Relaxed structures: Mg24CSe23

A second C atom was put on Se sites at different distances from the first, in C-doped MgSe. All runs used one cell of 48 atoms, in which the atoms and the lattice relaxed.

Mg24CSe23 (R3), spin-polarized, relaxed in r2SCAN:
{"group": "R3", "cell": {"a": 14.568, "c": 20.237}, "sites": [["C", "3a", 0, 0, 0.0378], ["Mg", "3a", 0, 0, 0.1524], ["Mg", "3a", 0, 0, 0.4996], ["Mg", "3a", 0, 0, 0.8328], ["Mg", "9b", 0.0013, 0.667, 0.3345], ["Mg", "9b", 0.0019, 0.1694, 0.6669], ["Mg", "9b", 0.0026, 0.5017, 0.5022], ["Mg", "9b", 0.1505, 0.0005, 0.0075], ["Mg", "9b", 0.1668, 0.3355, 0.5014], ["Mg", "9b", 0.1669, 0.8329, 0.1652], ["Mg", "9b", 0.1672, 0.4994, 0.9973], ["Se", "3a", 0, 0, 0.3723], ["Se", "3a", 0, 0, 0.7061], ["Se", "9b", 0.0001, 0.1672, 0.54], ["Se", "9b", 0.0006, 0.4986, 0.0406], ["Se", "9b", 0.0013, 0.6668, 0.2074], ["Se", "9b", 0.0031, 0.5012, 0.705], ["Se", "9b", 0.1635, 0, 0.2023], ["Se", "9b", 0.1639, 0.0001, 0.8785], ["Se", "9b", 0.1682, 0.3369, 0.7085]]}

Mg24CSe23 (R3), spin-polarized, relaxed in PBEsol:
{"group": "R3", "cell": {"a": 14.564, "c": 20.111}, "sites": [["C", "3a", 0, 0, 0.0381], ["Mg", "3a", 0, 0, 0.1514], ["Mg", "3a", 0, 0, 0.4999], ["Mg", "3a", 0, 0, 0.8326], ["Mg", "9b", 0.0015, 0.6668, 0.335], ["Mg", "9b", 0.0021, 0.1697, 0.667], ["Mg", "9b", 0.003, 0.502, 0.5029], ["Mg", "9b", 0.149, 0.0007, 0.0086], ["Mg", "9b", 0.167, 0.3358, 0.5019], ["Mg", "9b", 0.167, 0.8329, 0.1648], ["Mg", "9b", 0.1671, 0.0011, 0.3306], ["Se", "3a", 0, 0, 0.3721], ["Se", "3a", 0, 0, 0.7054], ["Se", "9b", 0, 0.1634, 0.2016], ["Se", "9b", 0.0001, 0.1673, 0.5397], ["Se", "9b", 0.0006, 0.4985, 0.0404], ["Se", "9b", 0.0017, 0.6671, 0.2073], ["Se", "9b", 0.0034, 0.5011, 0.704], ["Se", "9b", 0.1636, 0.0002, 0.8789], ["Se", "9b", 0.1681, 0.3373, 0.7085]]}

Mg12CSe11 (P1), close pair, spin-polarized, relaxed in r2SCAN:
48
Lattice="8.2971 0.0236 6.6679 -4.2313 7.3207 6.7985 -4.1747 -7.1753 6.6752" pbc="T T T"
Mg -1.957 1.449 3.342
Se 1.994 1.314 5.691
Se -0.041 -2.308 5.878
Se -2.122 1.286 5.912
Mg -0.038 2.637 6.524
Mg 2.059 -1.083 6.649
Mg -2.155 -1.149 6.772
Mg -4.055 -4.835 7.003
Se -0.067 2.533 9.142
Se -0.015 -4.717 9.217
Se 2.043 -1.115 9.228
Se 4.12 2.498 9.217
Se -2.128 6.128 9.249
C -4.197 -4.788 9.285
Se 6.239 -1.028 9.261
Se -4.24 2.521 9.29
Se -2.295 -1.264 9.359
Mg -2.251 -5.87 9.73
Mg -2.148 1.246 10.014
Mg 2.015 1.305 10.042
Mg 2.064 -5.95 10.07
Mg -0.07 -2.307 10.071
Mg 4.154 -2.323 10.083
Mg -4.227 4.949 10.108
Mg -0.079 4.906 10.148
Mg -6.289 1.274 10.161
Mg -4.328 -2.742 10.291
C -4.23 -2.359 12.543
Se -0.204 -2.252 12.636
Se -2.163 1.305 12.582
Se 1.993 1.276 12.613
Se 4.191 4.959 12.625
Se 2.106 -5.893 12.652
Se 4.071 -2.416 12.67
Se -6.261 1.309 12.727
Se -0.064 4.95 12.7
Mg -0.082 -4.709 13.317
Mg -2.468 -1.132 13.349
Mg -6.007 -1.165 13.366
Mg 4.08 2.529 13.395
Mg 1.977 -1.151 13.476
Mg -0.083 2.5 13.473
Mg -4.177 2.594 13.455
Mg 2.069 6.15 13.5
Se -2.215 -1.025 15.932
Se -0.066 2.566 16.03
Se 2.074 -1.164 16.06
Mg -0.127 -2.264 16.731

Mg12CSe11 (P1), close pair, spin-polarized, relaxed in PBEsol:
48
Lattice="8.3075 0.0218 6.6161 -4.2332 7.3094 6.7396 -4.1825 -7.178 6.6285" pbc="T T T"
Mg -1.954 1.463 3.291
Se 1.997 1.307 5.638
Se -0.043 -2.306 5.841
Se -2.133 1.282 5.867
Mg -0.041 2.631 6.447
Mg 2.063 -1.085 6.592
Mg -2.161 -1.152 6.714
Mg -4.07 -4.841 6.989
Se -0.067 2.533 9.06
Se 4.113 2.487 9.144
C -4.205 -4.822 9.244
Se 0.001 -4.718 9.167
Se 2.052 -1.121 9.165
Se 6.24 -1.03 9.211
Se -4.251 2.518 9.22
Se -2.121 6.126 9.163
Se -2.298 -1.267 9.301
Mg -2.255 -5.849 9.631
Mg -2.15 1.25 9.912
Mg 2.073 -5.96 10
Mg -0.064 -2.305 9.99
Mg 4.159 -2.332 10.011
Mg 2.009 1.301 9.958
Mg -4.222 4.95 10.015
Mg -6.291 1.265 10.097
Mg -0.077 4.902 10.064
Mg -4.311 -2.778 10.193
C -4.233 -2.383 12.418
Se -2.164 1.291 12.477
Se 1.992 1.26 12.524
Se 4.191 4.957 12.519
Se 2.109 -5.898 12.579
Se 4.071 -2.433 12.593
Se -0.201 -2.253 12.553
Se -0.061 4.933 12.612
Se -6.27 1.295 12.661
Mg -0.089 -4.716 13.203
Mg -6.008 -1.2 13.23
Mg -2.483 -1.154 13.202
Mg 4.079 2.526 13.276
Mg -4.174 2.583 13.348
Mg 1.984 -1.16 13.386
Mg -0.085 2.48 13.367
Mg 2.07 6.134 13.398
Se -2.225 -1.035 15.79
Se -0.059 2.546 15.918
Se 2.089 -1.18 15.969
Mg -0.137 -2.274 16.579

Mg12CSe11 (Cc), middle pair, spin-polarized, relaxed in r2SCAN:
{"group": "Cc", "cell": {"a": 16.019, "b": 14.369, "c": 10.623, "beta": 95.95}, "sites": [["C", "4a", 0.1239, 0.0862, 0.6234], ["Mg", "4a", 0.0018, 0.328, 0], ["Mg", "4a", 0.01, 0.1474, 0.5085], ["Mg", "4a", 0.0835, 0.4156, 0.6679], ["Mg", "4a", 0.0838, 0.0645, 0.1499], ["Mg", "4a", 0.1642, 0.3266, 0.3335], ["Mg", "4a", 0.1729, 0.1562, 0.8075], ["Mg", "4a", 0.243, 0.088, 0.5221], ["Mg", "4a", 0.2495, 0.4154, 0.9994], ["Mg", "4a", 0.3315, 0.1649, 0.1724], ["Mg", "4a", 0.3354, 0.3368, 0.6686], ["Mg", "4a", 0.4146, 0.4145, 0.3301], ["Mg", "4a", 0.4179, 0.0863, 0.8444], ["Se", "4a", 0.0399, 0.3231, 0.4663], ["Se", "4a", 0.0455, 0.1604, 0.9466], ["Se", "4a", 0.1224, 0.4145, 0.1272], ["Se", "4a", 0.2005, 0.1544, 0.2967], ["Se", "4a", 0.2066, 0.3308, 0.7909], ["Se", "4a", 0.2859, 0.079, 0.9651], ["Se", "4a", 0.2874, 0.4144, 0.4566], ["Se", "4a", 0.3741, 0.3324, 0.1211], ["Se", "4a", 0.3745, 0.1677, 0.6316], ["Se", "4a", 0.4565, 0.0824, 0.2964], ["Se", "4a", 0.4608, 0.4204, 0.7875]]}

Mg12CSe11 (Cc), middle pair, spin-polarized, relaxed in PBEsol:
{"group": "Cc", "cell": {"a": 15.964, "b": 14.342, "c": 10.586, "beta": 95.43}, "sites": [["C", "4a", 0.1242, 0.0868, 0.6231], ["Mg", "4a", 0.0022, 0.3274, 0], ["Mg", "4a", 0.012, 0.1457, 0.5078], ["Mg", "4a", 0.0838, 0.4154, 0.668], ["Mg", "4a", 0.0852, 0.063, 0.1478], ["Mg", "4a", 0.164, 0.3264, 0.3334], ["Mg", "4a", 0.1734, 0.1552, 0.8051], ["Mg", "4a", 0.2429, 0.0884, 0.5232], ["Mg", "4a", 0.2498, 0.4154, 0.9995], ["Mg", "4a", 0.3319, 0.1653, 0.1735], ["Mg", "4a", 0.3355, 0.3371, 0.6686], ["Mg", "4a", 0.4146, 0.4147, 0.329], ["Mg", "4a", 0.4176, 0.0865, 0.8459], ["Se", "4a", 0.0392, 0.3226, 0.4673], ["Se", "4a", 0.0455, 0.1597, 0.9454], ["Se", "4a", 0.1218, 0.4143, 0.1277], ["Se", "4a", 0.1996, 0.1536, 0.2973], ["Se", "4a", 0.206, 0.3306, 0.7917], ["Se", "4a", 0.2844, 0.0794, 0.9669], ["Se", "4a", 0.2867, 0.414, 0.4565], ["Se", "4a", 0.3743, 0.1674, 0.6328], ["Se", "4a", 0.3745, 0.3325, 0.1197], ["Se", "4a", 0.4561, 0.0824, 0.2974], ["Se", "4a", 0.4613, 0.42, 0.7862]]}

Mg12CSe11 (R3), far pair, spin-polarized, relaxed in r2SCAN:
{"group": "R3", "cell": {"a": 14.502, "c": 20.048}, "sites": [["C", "3a", 0, 0, 0.3713], ["C", "3a", 0, 0, 0.7026], ["Mg", "3a", 0, 0, 0.1652], ["Mg", "3a", 0, 0, 0.4857], ["Mg", "3a", 0, 0, 0.8181], ["Mg", "9b", 0.0005, 0.6654, 0.669], ["Mg", "9b", 0.0008, 0.1517, 0.3409], ["Mg", "9b", 0.0008, 0.4997, 0.8372], ["Mg", "9b", 0.0009, 0.1689, 0.9972], ["Mg", "9b", 0.0018, 0.5014, 0.1674], ["Mg", "9b", 0.1514, 0.0016, 0.6712], ["Mg", "9b", 0.1672, 0.3361, 0.833], ["Se", "3a", 0, 0, 0.0378], ["Se", "9b", 0.0001, 0.6654, 0.5412], ["Se", "9b", 0.0003, 0.1639, 0.8684], ["Se", "9b", 0.0034, 0.4996, 0.3717], ["Se", "9b", 0.1607, 0, 0.5402], ["Se", "9b", 0.1642, 0.0004, 0.2115], ["Se", "9b", 0.1659, 0.3363, 0.0422], ["Se", "9b", 0.1663, 0.3336, 0.373]]}

Mg12CSe11 (R3), far pair, spin-polarized, relaxed in PBEsol:
{"group": "R3", "cell": {"a": 14.503, "c": 19.888}, "sites": [["C", "3a", 0, 0, 0.0357], ["C", "3a", 0, 0, 0.7047], ["Mg", "3a", 0, 0, 0.1501], ["Mg", "3a", 0, 0, 0.4986], ["Mg", "3a", 0, 0, 0.8182], ["Mg", "9b", 0.0004, 0.6651, 0.0032], ["Mg", "9b", 0.0006, 0.15, 0.6755], ["Mg", "9b", 0.001, 0.4999, 0.1716], ["Mg", "9b", 0.0013, 0.1691, 0.3303], ["Mg", "9b", 0.0019, 0.5016, 0.5008], ["Mg", "9b", 0.1497, 0.0017, 0.0054], ["Mg", "9b", 0.1672, 0.3365, 0.1661], ["Se", "3a", 0, 0, 0.3704], ["Se", "9b", 0.0001, 0.1605, 0.8735], ["Se", "9b", 0.0004, 0.6652, 0.8743], ["Se", "9b", 0.0004, 0.1638, 0.2008], ["Se", "9b", 0.0035, 0.4993, 0.704], ["Se", "9b", 0.1641, 0.0006, 0.5452], ["Se", "9b", 0.1655, 0.3365, 0.3757], ["Se", "9b", 0.1657, 0.3335, 0.7054]]}
